Relaxed structures: YbIn3

Films of YbIn3 with (111) faces were cut to different thicknesses. Each has the bulk's composition, and bare surfaces. The in-plane lattice was held at the bulk's, and all atoms relaxed.

YbIn3 (Pm-3m), relaxed in r2SCAN:
{"group": "Pm-3m", "cell": {"a": 4.604}, "sites": [["In", "3c", 0, 0.5, 0.5], ["Yb", "1a", 0, 0, 0]]}

YbIn3 (Pm-3m), relaxed in PBEsol:
{"group": "Pm-3m", "cell": {"a": 4.557}, "sites": [["In", "3c", 0, 0.5, 0.5], ["Yb", "1a", 0, 0, 0]]}

YbIn3 (Pm-3m), relaxed in r2SCAN+SOC:
{"group": "Pm-3m", "cell": {"a": 4.596}, "sites": [["In", "3c", 0, 0.5, 0.5], ["Yb", "1a", 0, 0, 0]]}

The (111) surface of YbIn3 (Pm-3m), 5.3 Å film, relaxed in r2SCAN (doubtful):
8
Lattice="6.5115 0 0 -3.2558 5.6392 0 0 0 15.6309" pbc="T T F"
In 0 1.782 6.398
In -1.713 4.748 6.398
In 1.713 4.748 6.398
Yb 3.256 1.88 6.768
Yb 0 3.759 8.863
In 1.543 0.891 9.233
In 4.968 0.891 9.233
In 3.256 3.857 9.233

The (111) surface of YbIn3 (Pm-3m), 5.3 Å film, relaxed in PBEsol:
8
Lattice="6.4443 0 0 -3.2222 5.5809 0 0 0 15.6309" pbc="T T F"
In 0 1.774 6.418
In -1.686 4.694 6.418
In 1.686 4.694 6.418
Yb 3.222 1.86 6.757
Yb 0 3.721 8.874
In 1.536 0.887 9.213
In 4.908 0.887 9.213
In 3.222 3.807 9.213

The (111) surface of YbIn3 (Pm-3m), 5.3 Å film, relaxed in r2SCAN+SOC:
8
Lattice="6.4991 0 0 -3.2495 5.6283 0 0 0 15.6309" pbc="T T F"
In 0 1.775 6.381
In -1.712 4.741 6.381
In 1.712 4.741 6.381
Yb 3.25 1.876 6.805
Yb 0 3.752 8.826
In 1.538 0.888 9.25
In 4.961 0.888 9.25
In 3.25 3.853 9.25

The (111) surface of YbIn3 (Pm-3m), 7.9 Å film, relaxed in r2SCAN (doubtful):
12
Lattice="6.5115 0 0 -3.2558 5.6392 0 0 0 18.2618" pbc="T T F"
In 0 1.855 6.388
In -1.649 4.711 6.388
In 1.649 4.711 6.388
Yb 3.256 1.88 6.477
In 1.628 0.94 9.131
In 4.884 0.94 9.131
Yb 0 3.759 9.131
In 3.256 3.759 9.131
Yb 0 0 11.785
In 3.256 0.024 11.874
In 1.649 2.807 11.874
In 4.863 2.807 11.874

The (111) surface of YbIn3 (Pm-3m), 7.9 Å film, relaxed in PBEsol:
12
Lattice="6.4443 0 0 -3.2222 5.5809 0 0 0 18.2618" pbc="T T F"
In 0 1.839 6.422
In -1.63 4.662 6.422
In 1.63 4.662 6.422
Yb 3.222 1.86 6.493
In 1.611 0.93 9.131
In 4.833 0.93 9.131
Yb 0 3.721 9.131
In 3.222 3.721 9.131
Yb 0 0 11.769
In 3.222 0.022 11.84
In 1.63 2.78 11.84
In 4.815 2.78 11.84

The (111) surface of YbIn3 (Pm-3m), 7.9 Å film, relaxed in r2SCAN+SOC:
12
Lattice="6.4991 0 0 -3.2495 5.6283 0 0 0 18.2618" pbc="T T F"
In 0 1.854 6.371
In -1.644 4.701 6.371
In 1.644 4.701 6.371
Yb 3.25 1.876 6.499
In 1.625 0.938 9.131
In 4.874 0.938 9.131
Yb 0 3.752 9.131
In 3.25 3.752 9.131
Yb 0 0 11.763
In 3.25 0.022 11.891
In 1.644 2.803 11.891
In 4.855 2.803 11.891

The (111) surface of YbIn3 (Pm-3m), 10.5 Å film, relaxed in r2SCAN (doubtful):
16
Lattice="6.5115 0 0 -3.2558 5.6392 0 0 0 20.8927" pbc="T T F"
In 0 1.841 6.349
In -1.661 4.719 6.349
In 1.661 4.719 6.349
Yb 3.256 1.88 6.441
In 1.609 0.929 9.088
In 4.902 0.929 9.088
Yb 0 3.759 9.095
In 3.256 3.781 9.088
Yb 0 0 11.797
In -1.609 2.83 11.804
In 1.609 2.83 11.804
In 0 5.618 11.804
In 0 1.918 14.544
Yb 3.256 1.88 14.451
In -1.594 4.68 14.544
In 1.594 4.68 14.544

The (111) surface of YbIn3 (Pm-3m), 10.5 Å film, relaxed in PBEsol:
16
Lattice="6.4443 0 0 -3.2222 5.5809 0 0 0 20.8927" pbc="T T F"
In 0 1.828 6.403
In -1.639 4.667 6.403
In 1.639 4.667 6.403
Yb 3.222 1.86 6.47
In 1.597 0.922 9.105
In 4.847 0.922 9.105
Yb 0 3.721 9.121
In 3.222 3.737 9.105
Yb 0 0 11.772
In -1.597 2.799 11.787
In 1.597 2.799 11.787
In 0 5.565 11.787
Yb 3.222 1.86 14.423
In 0 1.893 14.49
In -1.583 4.635 14.49
In 1.583 4.635 14.49

The (111) surface of YbIn3 (Pm-3m), 10.5 Å film, relaxed in r2SCAN+SOC:
16
Lattice="6.4991 0 0 -3.2495 5.6283 0 0 0 20.8927" pbc="T T F"
In 0 1.836 6.341
In -1.659 4.71 6.341
In 1.659 4.71 6.341
Yb 3.25 1.876 6.471
In 1.603 0.925 9.093
In 4.896 0.925 9.093
Yb 0 3.752 9.094
In 3.25 3.777 9.093
Yb 0 0 11.798
In -1.603 2.827 11.8
In 1.603 2.827 11.8
In 0 5.603 11.8
Yb 3.25 1.876 14.422
In 0 1.916 14.552
In -1.59 4.67 14.552
In 1.59 4.67 14.552

The (111) surface of YbIn3 (Pm-3m), 13.2 Å film, relaxed in r2SCAN (doubtful):
20
Lattice="6.5115 0 0 -3.2558 5.6392 0 0 0 23.5236" pbc="T T F"
In 0 1.859 6.31
In -1.646 4.71 6.31
In 1.646 4.71 6.31
Yb 3.256 1.88 6.451
In 1.602 0.925 9.069
In 4.91 0.925 9.069
Yb 0 3.759 9.086
In 3.256 3.79 9.069
Yb 0 0 11.762
In 3.256 0 11.762
In -1.628 2.82 11.762
In 1.628 2.82 11.762
Yb 3.256 1.88 14.437
In 0 1.849 14.454
In -1.654 4.714 14.454
In 1.654 4.714 14.454
Yb 0 3.759 17.072
In 1.61 0.93 17.214
In 4.902 0.93 17.214
In 3.256 3.78 17.214

The (111) surface of YbIn3 (Pm-3m), 13.2 Å film, relaxed in PBEsol:
20
Lattice="6.4443 0 0 -3.2222 5.5809 0 0 0 23.5236" pbc="T T F"
In 0 1.843 6.388
In -1.626 4.66 6.388
In 1.626 4.66 6.388
Yb 3.222 1.86 6.498
In 1.59 0.918 9.105
In 4.854 0.918 9.105
Yb 0 3.721 9.121
In 3.222 3.744 9.105
Yb 0 0 11.762
In 3.222 0 11.762
In -1.611 2.79 11.762
In 1.611 2.79 11.762
In 0 1.837 14.418
Yb 3.222 1.86 14.402
In -1.632 4.663 14.418
In 1.632 4.663 14.418
Yb 0 3.721 17.026
In 1.596 0.921 17.135
In 4.849 0.921 17.135
In 3.222 3.738 17.135

The (111) surface of YbIn3 (Pm-3m), 13.2 Å film, relaxed in r2SCAN+SOC:
20
Lattice="6.4991 0 0 -3.2495 5.6283 0 0 0 23.5236" pbc="T T F"
In 0 1.854 6.308
In -1.644 4.701 6.308
In 1.644 4.701 6.308
Yb 3.25 1.876 6.487
In 1.597 0.922 9.076
In 4.902 0.922 9.076
Yb 0 3.752 9.094
In 3.25 3.784 9.076
Yb 0 0 11.762
In 3.25 0 11.762
In -1.625 2.814 11.762
In 1.625 2.814 11.762
In 0 1.845 14.447
Yb 3.25 1.876 14.43
In -1.652 4.706 14.447
In 1.652 4.706 14.447
Yb 0 3.752 17.036
In 1.606 0.927 17.216
In 4.893 0.927 17.216
In 3.25 3.774 17.216
